Ti5CuAl4 (P4/mmm)

This crystal was derived from Ni5CuAl4 (P4/mmm) by replacing Ni by Ti.

Method
Structure relaxed by r2SCAN in our DFT code. Relaxed separately: PBEsol (our DFT code).

Computing times, on virtual CPUs of a shared AMD EPYC server
Method | k-points | One run
r2SCAN (our DFT code) | 10×10×2 | 52 s on 1 CPU
PBEsol (our DFT code) | 10×10×2 | 27 s on 1 CPU
SCAN (VASP) | 10×10×2 | not given
HSE06 (our DFT code) | 10×10×2 | 59 s on 4 CPUs
HSEsol (our DFT code) | 10×10×2 | 57 s on 4 CPUs
One run is the wall time to compute the 10-atom cell from scratch, at fixed geometry with those k-points, plus any analysis of its bands, orbitals and charges, which differs between methods.

The cell's proportions changed by 45% as it relaxed. The resistivity is only the part that phonons cause in a perfect, ordered crystal, by the Boltzmann equation with harmonic phonons and no thermal expansion. In tests, half of 74 compounds measured 1.1 to 2 times r2SCAN's value, or 1.2 to 2.1 times PBEsol's, in part from their defects. A quarter measured more, carbides often several times as much, and a few about a third less than was computed. The mean over directions is the inverse of the mean conductivity, and is near a polycrystal's value.

Properties
Property | Method and value
Formation energy (eV/atom) | r2SCAN gives −0.382, PBEsol gives −0.355
Volume per atom (Å³) | r2SCAN gives 15.64, PBEsol gives 15.35
Resistivity from phonons at 300 K (mean over directions), in μΩ cm | r2SCAN gives 24.22, PBEsol gives 23.70
Bulk modulus (GPa) | PBEsol gives 124

It has no band gap in r2SCAN, and the states at the Fermi level are mainly Ti d. It has none in HSE06 or HSEsol either. The force field EAM disagrees on the bulk modulus, giving 76 GPa.

Stability
At 0 K, r2SCAN finds no imaginary vibration in a supercell of 500 atoms.

Structure
The crystal is tetragonal (P4/mmm). Its primitive cell in POSCAR format:
Ti5CuAl4
1.0
2.8091 0 0
0 2.8091 0
0 0 19.8192
Al Ti Cu
4 5 1
Direct
0.5 0.5 0.1032
0.5 0.5 0.8968
0.5 0.5 0.3087
0.5 0.5 0.6913
0 0 0
0 0 0.2065
0 0 0.7935
0 0 0.4091
0 0 0.5909
0.5 0.5 0.5